Relaxed structures: YIn3Te4

One point defect at a time was put into YIn3Te4: In vacancy (site 1 of 2); In interstitial. The perfect cell has 32 atoms. Its lattice was held, and the atoms relaxed.

YIn3Te4 (R-3m), relaxed in r2SCAN:
{"group": "R-3m", "cell": {"a": 4.399, "c": 46.501}, "sites": [["In", "3b", 0, 0, 0.5], ["In", "6c", 0, 0, 0.2468], ["Te", "6c", 0, 0, 0.1296], ["Te", "6c", 0, 0, 0.3715], ["Y", "3a", 0, 0, 0]]}

YIn3Te4 (R-3m), relaxed in PBEsol:
{"group": "R-3m", "cell": {"a": 4.308, "c": 45.863}, "sites": [["In", "3b", 0, 0, 0.5], ["In", "6c", 0, 0, 0.2469], ["Te", "6c", 0, 0, 0.1285], ["Te", "6c", 0, 0, 0.3723], ["Y", "3a", 0, 0, 0]]}

A neutral In vacancy (site 1 of 2) in YIn3Te4 (R-3m), 32-atom cell, relaxed in r2SCAN:
{"group": "R-3m", "cell": {"a": 8.797, "c": 46.501}, "sites": [["In", "6c", 0, 0, 0.2628], ["In", "9e", 0, 0.5, 0], ["In", "18h", 0.0019, 0.501, 0.7472], ["Te", "6c", 0, 0, 0.1281], ["Te", "6c", 0, 0, 0.3691], ["Te", "18h", 0.0022, 0.5011, 0.3708], ["Te", "18h", 0.0024, 0.5012, 0.8718], ["Y", "3b", 0, 0, 0.5], ["Y", "9d", 0, 0.5, 0.5]]}

A neutral In vacancy (site 1 of 2) in YIn3Te4 (R-3m), 32-atom cell, relaxed in PBEsol:
{"group": "R-3m", "cell": {"a": 8.616, "c": 45.863}, "sites": [["In", "6c", 0, 0, 0.2605], ["In", "9e", 0, 0.5, 0], ["In", "18h", 0.0006, 0.5003, 0.7466], ["Te", "6c", 0, 0, 0.1273], ["Te", "6c", 0, 0, 0.371], ["Te", "18h", 0.003, 0.5015, 0.8728], ["Te", "18h", 0.0031, 0.5016, 0.6277], ["Y", "3b", 0, 0, 0.5], ["Y", "9d", 0, 0.5, 0.5]]}

A neutral In interstitial in YIn3Te4 (R-3m), 32-atom cell, relaxed in r2SCAN:
{"group": "R3m", "cell": {"a": 8.797, "c": 46.501}, "sites": [["In", "3a", 0, 0, 0.2482], ["In", "3a", 0, 0, 0.4982], ["In", "3a", 0, 0, 0.7549], ["In", "3a", 0, 0, 0.9288], ["In", "9b", 0.0362, 0.5181, 0.2417], ["In", "9b", 0.1674, 0.3348, 0.8288], ["In", "9b", 0.1683, 0.3366, 0.0872], ["Te", "3a", 0, 0, 0.1253], ["Te", "3a", 0, 0, 0.3763], ["Te", "3a", 0, 0, 0.6317], ["Te", "3a", 0, 0, 0.8626], ["Te", "9b", 0.0043, 0.5022, 0.1262], ["Te", "9b", 0.0067, 0.5034, 0.8695], ["Te", "9b", 0.1674, 0.3348, 0.7094], ["Te", "9b", 0.1724, 0.3449, 0.9685], ["Y", "3a", 0, 0, 0.0041], ["Y", "9b", 0.1685, 0.3369, 0.3377]]}

A neutral In interstitial in YIn3Te4 (R-3m), 32-atom cell, relaxed in PBEsol:
{"group": "R3m", "cell": {"a": 8.616, "c": 45.863}, "sites": [["In", "3a", 0, 0, 0.0703], ["In", "3a", 0, 0, 0.2462], ["In", "3a", 0, 0, 0.5011], ["In", "3a", 0, 0, 0.7517], ["In", "9b", 0.0015, 0.5008, 0.504], ["In", "9b", 0.0022, 0.5011, 0.2465], ["In", "9b", 0.187, 0.3739, 0.09], ["Te", "3a", 0, 0, 0.1356], ["Te", "3a", 0, 0, 0.369], ["Te", "3a", 0, 0, 0.6233], ["Te", "3a", 0, 0, 0.8749], ["Te", "9b", 0.0072, 0.5036, 0.6242], ["Te", "9b", 0.0207, 0.5103, 0.3665], ["Te", "9b", 0.1688, 0.3375, 0.2074], ["Te", "9b", 0.1709, 0.3417, 0.4633], ["Y", "3a", 0, 0, 0.9985], ["Y", "9b", 0.0034, 0.5017, 0.9956]]}
